Rb2TlCr3F12 (R-3m)

The starting structure is that of Cs2LiCr3F12 (R-3m), with Li replaced by Tl, and Cs replaced by Rb.

Method
VASP relaxed the atoms and the lattice in PBE+U, with PBE PAW potentials (F, Cr_pv, Rb_sv, Tl_d), a 520 eV cutoff, Gaussian smearing of 0.05 eV, U = 3.7 eV on Cr d and 4×4×4 k-points along the computed cell's own vectors. r2SCAN was run once at that geometry, with no U, from the same starting spins. Its potential for Cr has the 3p shell in the core. The spins are collinear and spin–orbit coupling is left out, so no moment has an orbital part. An atom's moment is the part within a sphere round it, so the atoms' moments needn't add up to the cell's. In a test, such moments on V to Ni lay typically 0.2 to 0.4 μB from measured ordered moments. In a test, a search of spin orders like the one below ended with antiparallel spins for three in four known antiferromagnets, and with parallel ones for seven in eight ferromagnets.

Computing times, on virtual CPUs of a shared Intel Xeon server
Method | k-points | Work | Runs | Total CPU time
PBE+U (VASP) | 4×4×4 | 1 cell of 18 atoms, relaxed | 3 | 1.7 h
r2SCAN (VASP) | 4×4×4 | 1 cell of 18 atoms, fixed geometry | 1 | 70 min
A total includes any relaxation, mostly from another method's geometry, and further runs for band edges, spin states, other properties or references, whose cells and meshes can differ.

The PBE+U formation energy is against the pure elements, each relaxed by the same method but with no U on Cr. It includes the fitted corrections of Wang et al. (2021) that the Materials Project uses: −0.462 eV for each F and −1.999 eV for each Cr. In a test on known compounds, such values lay typically 0.05 eV per atom from measured enthalpies, and over 0.18 in one case of ten. It doesn't show whether the crystal is stable against other compounds.

Structure
The crystal is trigonal (R-3m). Its 18-atom cell in fractional coordinates:
a, b, c = 7.695, 7.695, 7.695 Å; α, β, γ = 58.32°, 58.32°, 58.32°
F 0.897 0.281 0.281
F 0.4468 0.8785 0.8785
F 0.281 0.281 0.897
F 0.8785 0.8785 0.4468
F 0.8785 0.4468 0.8785
F 0.281 0.897 0.281
F 0.103 0.719 0.719
F 0.5532 0.1215 0.1215
F 0.719 0.719 0.103
F 0.1215 0.1215 0.5532
F 0.1215 0.5532 0.1215
F 0.719 0.103 0.719
Cr 0.5 0 0
Cr 0 0 0.5
Cr 0 0.5 0
Rb 0.3745 0.3745 0.3745
Rb 0.6255 0.6255 0.6255
Tl 0 0 0

Spin moments in μB, in the same order of atoms:
PBE+U: 0.00 0.01 0.00 0.01 0.01 0.00 0.00 0.01 0.00 0.01 0.01 0.00 2.90 2.90 2.90 0.00 0.00 0.00
r2SCAN: 0.01 0.02 0.01 0.02 0.02 0.01 0.01 0.02 0.01 0.02 0.02 0.01 2.86 2.86 2.86 0.00 0.00 0.00

Results
Property | Method and value
Net spin moment of the 18-atom cell | PBE+U gives 9.00 μB, r2SCAN gives 8.99 μB
Formation energy | PBE+U gives −2.983 eV/atom
Volume | PBE+U gives 17.21 Å³ per atom

In PBE+U the state given has parallel spins, and a gap at the computed k-points. Its spins started with sizes of 4 μB on Cr. The crystal was first relaxed from a start with parallel spins, and one other pattern of signs was then tried at that geometry. The first state is the one given. The other had antiparallel spins that don't cancel, with a net moment of 3.00 μB for this cell, and lay within 1 meV per atom of Cr of it, above or below. So small a difference leaves the true order open. The relaxation kept the symmetry of the atoms and their starting spins. Any distortions of under 0.02 Å were then averaged out.